Trigonal NaLi2CrF6 from first principles

This crystal was built from NaLi2MoF6 (R3) by replacing Mo by Cr.

VASP relaxed the cell in r2SCAN, with PBE PAW potentials (Li_sv, F, Na_pv, Cr), a 520 eV cutoff, Gaussian smearing of 0.1 eV. That geometry also served for the hybrid HSE06 (VASP). A copy was also relaxed with PBEsol (VASP).

Computing times, on virtual CPUs of a shared Intel Xeon server
Method | k-points | One run
r2SCAN (VASP) | 8×8×8 | not given
PBEsol (VASP) | 8×8×8 | not given
MS1 (VASP) | 8×8×8 | not given
DSH (VASP) | 4×4×4 | not given
HSE06 (VASP) | 3×3×3 | not given
PBEsol+DMFT (w2dynamics) | 8×8×8 | 5.1 min on 8 CPUs
One run is the wall time to compute the 10-atom cell from scratch, at fixed geometry with those k-points, plus any analysis of its bands, orbitals and charges, which differs between methods. One run of DSH (VASP) leaves out the run for its permittivity. Semilocal runs correct the energies, forces and stresses of HSE06 (VASP) for a coarse k-mesh, and a single run's time leaves them out. DMFT's k-points and times are for primitive cells, which can have fewer atoms, and one run covers its bands and all the iterations of its loop.

The HSE06 k-mesh is coarse, which can put its gap about 0.1 eV off. The spins were started parallel, and another order may lie lower.

The crystal is trigonal (R-3). Its primitive cell in POSCAR format:
NaLi2CrF6
1.0
2.6071 1.5052 4.6322
-2.6071 1.5052 4.6322
0 -3.0104 4.6322
Li F Na Cr
2 6 1 1
Direct
0.7024 0.7024 0.7024
0.2898 0.2898 0.2898
0.5612 0.8804 0.2989
0.8804 0.2989 0.5612
0.2989 0.5612 0.8804
0.4311 0.1118 0.6934
0.1118 0.6934 0.4311
0.6934 0.4311 0.1118
0.9961 0.9961 0.9961
0.4961 0.4961 0.4961

Na has 6 F at 2.24 Å; Li has 6 F at 1.89 to 2.28 Å; Cr has 6 F at 1.92 Å.

Property | r2SCAN | HSE06 | PBEsol
Band gap (eV) | 3.61 | 6.00 | 2.38
Formation energy (eV/atom) | −3.147 | n/a | −2.815
Spin moment per atom (μB) | 0.30 | 0.30 | 0.30
Volume per atom (Å³) | 10.91 | n/a | 11.08

In r2SCAN the valence edge is mainly Cr d and F p; the conduction edge is mainly Cr d. The hybrid DSH in the program VASP disagrees on the band gap, giving 11.86 eV. The Bethe-Salpeter method HSE06+BSE in the program VASP has no result, as its attraction between an electron and a hole came out nearly as large as the gap, or larger. Dynamical mean-field theory (PBEsol+DMFT in w2dynamics; U = 5.7 eV and J = 0.7 eV on Cr d; a static U of 12 eV on F p) describes the paramagnet at 600 K. Such results depend on U and J, and a gap is typically 0.6 eV off. The paramagnet is an insulator, whose states are 87% Cr d just below the gap and 96% just above. It has a gap of about 4.4 eV and unscreened d moments of up to 2.9 μB.

At 0 K, the machine-learned potential SevenNet-l3i5 finds no imaginary vibration in a supercell of 80 atoms.